Relaxed structures: TaWSSe3

One point defect at a time was put into TaWSSe3: Se vacancy (site 2 of 3); Se vacancy (site 3 of 3). The perfect cell has 36 atoms. Its lattice was held, and the atoms relaxed.

TaWSSe3 (P-6m2), relaxed in r2SCAN+rVV10:
{"group": "P-6m2", "cell": {"a": 3.345, "c": 25.725}, "sites": [["S", "2i", "2/3", "1/3", 0.1851], ["Se", "2h", "1/3", "2/3", 0.0641], ["Se", "2h", "1/3", "2/3", 0.4359], ["Se", "2i", "2/3", "1/3", 0.311], ["Ta", "2h", "1/3", "2/3", 0.2442], ["W", "1e", "2/3", "1/3", 0], ["W", "1f", "2/3", "1/3", 0.5]]}

TaWSSe3 (P-6m2), relaxed in rVV10:
{"group": "P-6m2", "cell": {"a": 3.392, "c": 25.807}, "sites": [["S", "2h", "1/3", "2/3", 0.1842], ["Se", "2h", "1/3", "2/3", 0.3117], ["Se", "2i", "2/3", "1/3", 0.0651], ["Se", "2i", "2/3", "1/3", 0.4349], ["Ta", "2i", "2/3", "1/3", 0.2439], ["W", "1c", "1/3", "2/3", 0], ["W", "1d", "1/3", "2/3", 0.5]]}

A neutral Se vacancy (site 2 of 3) in TaWSSe3 (P-6m2), 36-atom cell, relaxed in r2SCAN+rVV10:
{"group": "P31m", "cell": {"a": 5.794, "c": 25.725}, "sites": [["S", "1a", 0, 0, 0.1855], ["S", "1a", 0, 0, 0.7928], ["S", "2b", "1/3", "2/3", 0.1855], ["S", "2b", "1/3", "2/3", 0.8196], ["Se", "1a", 0, 0, 0.3114], ["Se", "2b", "1/3", "2/3", 0.3114], ["Se", "2b", "1/3", "2/3", 0.6873], ["Se", "3c", 0, 0.6664, 0.4357], ["Se", "3c", 0, 0.6665, 0.0653], ["Se", "3c", 0, 0.6671, 0.9371], ["Se", "3c", 0, 0.6673, 0.5638], ["Ta", "3c", 0, 0.6251, 0.7573], ["Ta", "3c", 0, 0.6667, 0.2446], ["W", "1a", 0, 0, 0.0013], ["W", "1a", 0, 0, 0.4996], ["W", "2b", "1/3", "2/3", 0.0011], ["W", "2b", "1/3", "2/3", 0.4999]]}

A neutral Se vacancy (site 2 of 3) in TaWSSe3 (P-6m2), 36-atom cell, relaxed in rVV10:
{"group": "P31m", "cell": {"a": 5.875, "c": 25.807}, "sites": [["S", "1a", 0, 0, 0.1848], ["S", "1a", 0, 0, 0.7915], ["S", "2b", "1/3", "2/3", 0.1848], ["S", "2b", "1/3", "2/3", 0.8203], ["Se", "1a", 0, 0, 0.3122], ["Se", "2b", "1/3", "2/3", 0.3122], ["Se", "2b", "1/3", "2/3", 0.6861], ["Se", "3c", 0, 0.6664, 0.4349], ["Se", "3c", 0, 0.6665, 0.0664], ["Se", "3c", 0, 0.6672, 0.9361], ["Se", "3c", 0, 0.6674, 0.5652], ["Ta", "3c", 0, 0.6232, 0.7572], ["Ta", "3c", 0, 0.6667, 0.2444], ["W", "1a", 0, 0, 0.0013], ["W", "1a", 0, 0, 0.4999], ["W", "2b", "1/3", "2/3", 0.0012], ["W", "2b", "1/3", "2/3", 0.5001]]}

A neutral Se vacancy (site 3 of 3) in TaWSSe3 (P-6m2), 36-atom cell, relaxed in r2SCAN+rVV10:
{"group": "P31m", "cell": {"a": 5.794, "c": 25.725}, "sites": [["S", "3c", 0, 0.3334, 0.185], ["S", "3c", 0, 0.3334, 0.8144], ["Se", "1a", 0, 0, 0.0638], ["Se", "1a", 0, 0, 0.4358], ["Se", "1a", 0, 0, 0.9356], ["Se", "2b", "1/3", "2/3", 0.0638], ["Se", "2b", "1/3", "2/3", 0.4375], ["Se", "2b", "1/3", "2/3", 0.5643], ["Se", "2b", "1/3", "2/3", 0.9357], ["Se", "3c", 0, 0.3331, 0.6885], ["Se", "3c", 0, 0.3333, 0.311], ["Ta", "1a", 0, 0, 0.2442], ["Ta", "1a", 0, 0, 0.7554], ["Ta", "2b", "1/3", "2/3", 0.2442], ["Ta", "2b", "1/3", "2/3", 0.7553], ["W", "3c", 0, 0.3219, 0.5008], ["W", "3c", 0, "1/3", 0.9998]]}

A neutral Se vacancy (site 3 of 3) in TaWSSe3 (P-6m2), 36-atom cell, relaxed in rVV10:
{"group": "P31m", "cell": {"a": 5.875, "c": 25.807}, "sites": [["S", "3c", 0, 0.3334, 0.815], ["S", "3c", 0, 0.3334, 0.1844], ["Se", "1a", 0, 0, 0.0649], ["Se", "1a", 0, 0, 0.4345], ["Se", "1a", 0, 0, 0.9346], ["Se", "2b", "1/3", "2/3", 0.0649], ["Se", "2b", "1/3", "2/3", 0.4369], ["Se", "2b", "1/3", "2/3", 0.5655], ["Se", "2b", "1/3", "2/3", 0.9346], ["Se", "3c", 0, 0.333, 0.6875], ["Se", "3c", 0, 0.3333, 0.3119], ["Ta", "1a", 0, 0, 0.244], ["Ta", "1a", 0, 0, 0.7554], ["Ta", "2b", "1/3", "2/3", 0.2441], ["Ta", "2b", "1/3", "2/3", 0.7554], ["W", "3c", 0, 0.3203, 0.501], ["W", "3c", 0, 0.3333, 0.9997]]}
